Relaxed structures: AgBi3

In AgBi3, every Bi atom was replaced by P, Sb or Pb. Each began in the structure of AgBi3, and the atoms and the lattice relaxed within its symmetry.

AgP3 (Pm-3m), unstable to distortion according to a learned potential, relaxed in PBE (VASP):
{"group": "Pm-3m", "cell": {"a": 4.025}, "sites": [["Ag", "1a", 0, 0, 0], ["P", "3c", 0, 0.5, 0.5]]}

AgSb3 (Pm-3m), held on the lattice of AgBi3, relaxed in PBE (VASP):
{"group": "Pm-3m", "cell": {"a": 4.873}, "sites": [["Ag", "1a", 0, 0, 0], ["Sb", "3c", 0, 0.5, 0.5]]}
